Orthorhombic Na4CrSO8 from first principles

Na4CrSO8 was built from Na2CrO4 (Cmcm) by replacing 50% of the Cr by S in an ordered pattern.

We optimised the atoms and lattice with plane-wave PBEsol in VASP, keeping the symmetry. We then ran the hybrid HSEsol (VASP) on the result. For comparison we relaxed it with local-orbital LDA+U (SIESTA; U = 3.5 eV on Cr 3d) and the machine-learned potential PET-MAD-S 1.6.

Computing times, on virtual CPUs of a shared server
Method | k-points | One run
PBEsol (VASP) | 5×5×4 | not given
LDA+U (SIESTA) | 5×5×4 | 84 s on 4 CPUs
r2SCAN (Quantum ESPRESSO) | 5×5×4 | not given
HSEsol (VASP) | 3×3×2 | not given
PET-MAD-S 1.6 | n/a | under 1 s on 1 CPU
One run is the wall time to compute the 14-atom cell from scratch, at fixed geometry with those k-points, plus any analysis of its bands, orbitals and charges, which differs between methods.

The properties listed below are for a state with no moment on Cr. The formation energy's elemental references include the S8 molecule.

Band gap (eV): PBEsol gives 2.75, HSEsol gives 4.21, LDA+U gives 2.94
Formation energy (eV/atom): PBEsol gives −1.943
Volume per atom (Å³): PBEsol gives 13.09, LDA+U gives 12.23, PET-MAD-S 1.6 gives 12.89
Harmonic-mean hole mass (m_e): PBEsol gives 3.89, LDA+U gives 3.25
Long-wavelength refractive index: PBEsol gives 1.62

In PBEsol the gap is indirect; the valence edge is mainly O p; the conduction edge is mainly Cr d and O p.

At 0 K, PBEsol finds a vibration that is very soft or unstable.

The crystal is orthorhombic (Amm2). Its primitive cell in fractional coordinates:
a, b, c = 5.37, 5.37, 7.029 Å; α, β, γ = 90°, 90°, 115.34°
O 0.253 0.747 0.5613
O 0.7565 0.2435 0.0781
O 0.7565 0.2435 0.4219
O 0.253 0.747 0.9387
O 0.1591 0.2628 0.25
O 0.8072 0.7223 0.75
O 0.7372 0.8409 0.25
O 0.2777 0.1928 0.75
Na 0.1834 0.8166 0.25
Na 0.8126 0.1874 0.75
Na 0.5025 0.4975 0.007
Na 0.5025 0.4975 0.493
S 0.851 0.149 0.25
Cr 0.148 0.852 0.75

Cr has 4 O at 1.63 to 1.66 Å; S has 4 O at 1.48 to 1.50 Å.